Relaxed structures: MgTe

In MgTe, every Te atom was replaced by S or Se. Each began in the structure of MgTe, and the atoms and the lattice relaxed within its symmetry.

MgTe (P63mc), relaxed in PBEsol (VASP):
{"group": "P6_3mc", "cell": {"a": 4.562, "c": 7.414}, "sites": [["Mg", "2b", "1/3", "2/3", 0.9966], ["Te", "2b", "1/3", "2/3", 0.3734]]}

MgTe (P63mc), relaxed in PW91 (GPAW):
{"group": "P6_3mc", "cell": {"a": 4.599, "c": 7.484}, "sites": [["Mg", "2b", "1/3", "2/3", 0.9968], ["Te", "2b", "1/3", "2/3", 0.3732]]}

MgS (P63mc), relaxed in PBE+D3(BJ) (SIESTA):
{"group": "P6_3mc", "cell": {"a": 4.045, "c": 6.415}, "sites": [["Mg", "2b", "1/3", "2/3", 0.9931], ["S", "2b", "1/3", "2/3", 0.3769]]}

MgSe (P63mc), relaxed in PW91 (GPAW):
{"group": "P6_3mc", "cell": {"a": 4.25, "c": 6.852}, "sites": [["Mg", "2b", "1/3", "2/3", 0.9955], ["Se", "2b", "1/3", "2/3", 0.3745]]}

MgSe (P63mc), relaxed in PBE+D3(BJ) (SIESTA):
{"group": "P6_3mc", "cell": {"a": 4.233, "c": 6.799}, "sites": [["Mg", "2b", "1/3", "2/3", 0.995], ["Se", "2b", "1/3", "2/3", 0.375]]}
